Na2BeSiO4 (Pc)

This crystal was derived from Li2BeSiO4 (Pc) by replacing Li by Na.

How was it computed?
PBEsol: plane-wave DFT (Quantum ESPRESSO), gave the structure
HSE06@PBE: hybrid DFT (GPAW), at the PBEsol geometry
MACE-MPA-0: machine-learned potential, relaxed for itself

Computing times, on virtual CPUs of a shared server
Method | k-points | One run
PBEsol (Quantum ESPRESSO) | 7×5×7 | 3.4 min on 8 CPUs
r2SCAN (VASP) | 7×5×7 | not given
HSE06@PBE (GPAW) | 4×3×4 | not given
MACE-MPA-0 | n/a | under 1 s on 1 CPU
One run is the wall time to compute the 16-atom cell from scratch, at fixed geometry with those k-points, plus any analysis of its bands, orbitals and charges, which differs between methods.

Where are the atoms?
The crystal is monoclinic (Pc). Its primitive cell in fractional coordinates:
a, b, c = 4.971, 5.042, 8.491 Å; α, β, γ = 90°, 125.94°, 90°
Na 0.491 0.2072 0.5002
Na 0.491 0.7928 0.0002
Na 0.2376 0.3064 0.7462
Na 0.2376 0.6936 0.2462
Be 0.7586 0.3016 0.2482
Be 0.7586 0.6984 0.7482
O 0.3857 0.2284 0.0554
O 0.0189 0.7276 0.6886
O 0.889 0.8854 0.9401
O 0.3857 0.7716 0.5554
O 0.889 0.1146 0.4401
O 0.7555 0.3851 0.8085
O 0.7555 0.6149 0.3085
O 0.0189 0.2724 0.1886
Si 0.0087 0.1963 0.9978
Si 0.0087 0.8037 0.4978

What does the calculation predict?
Band gap (eV): PBEsol gives 4.54, HSE06@PBE gives 6.35
Formation energy (eV/atom): PBEsol gives −2.516, MACE-MPA-0 gives −2.592
Volume per atom (Å³): PBEsol gives 10.77, MACE-MPA-0 gives 11.12
Bulk modulus (GPa): MACE-MPA-0 gives 89
Harmonic-mean electron mass (m_e): PBEsol gives 0.470

In PBEsol the gap is indirect; the valence edge is mainly O p; the conduction edge is mainly Na s and O s.

What is known of its stability?
At 0 K, MACE-MPA-0 finds no imaginary vibration in a supercell of 64 atoms.